Relaxed structures: Bi2Te3

A uniaxial stress strained a sheet of Bi2Te3 along a shortest lattice vector. Positive strain is tensile. The atoms and the rest of the lattice relaxed, so that the only stress is the imposed one.

A sheet of Bi2Te3, +1% uniaxial strain along a shortest lattice vector, relaxed in PBEsol (VASP):
5
Lattice="4.3902 0 0 -2.1951 3.7543 0 0 0 20.5161" pbc="T T F"
Te 0 2.477 6.52
Bi 2.195 1.236 8.234
Te 0 0 10.258
Bi 0 2.518 12.282
Te 2.195 1.277 13.996

A sheet of Bi2Te3, +2% uniaxial strain along a shortest lattice vector, relaxed in PBEsol (VASP):
5
Lattice="4.4337 0 0 -2.2168 3.7442 0 0 0 20.5161" pbc="T T F"
Te 0 2.447 6.535
Bi 2.217 1.219 8.241
Te 0 0 10.258
Bi 0 2.525 12.275
Te 2.217 1.298 13.981

A sheet of Bi2Te3, +3% uniaxial strain along a shortest lattice vector, relaxed in PBEsol (VASP):
5
Lattice="4.4772 0 0 -2.2386 3.7338 0 0 0 20.5161" pbc="T T F"
Te 0 2.416 6.55
Bi 2.239 1.202 8.248
Te 0 0 10.258
Bi 0 2.532 12.268
Te 2.239 1.318 13.966

A sheet of Bi2Te3, +3% uniaxial strain along a shortest lattice vector, other dimensions held, relaxed in PBEsol (VASP):
5
Lattice="4.4772 0 0 -2.2386 3.7644 0 0 0 20.5161" pbc="T T F"
Te 0 2.452 6.566
Bi 2.239 1.221 8.256
Te 0 0 10.258
Bi 0 2.544 12.261
Te 2.239 1.313 13.95
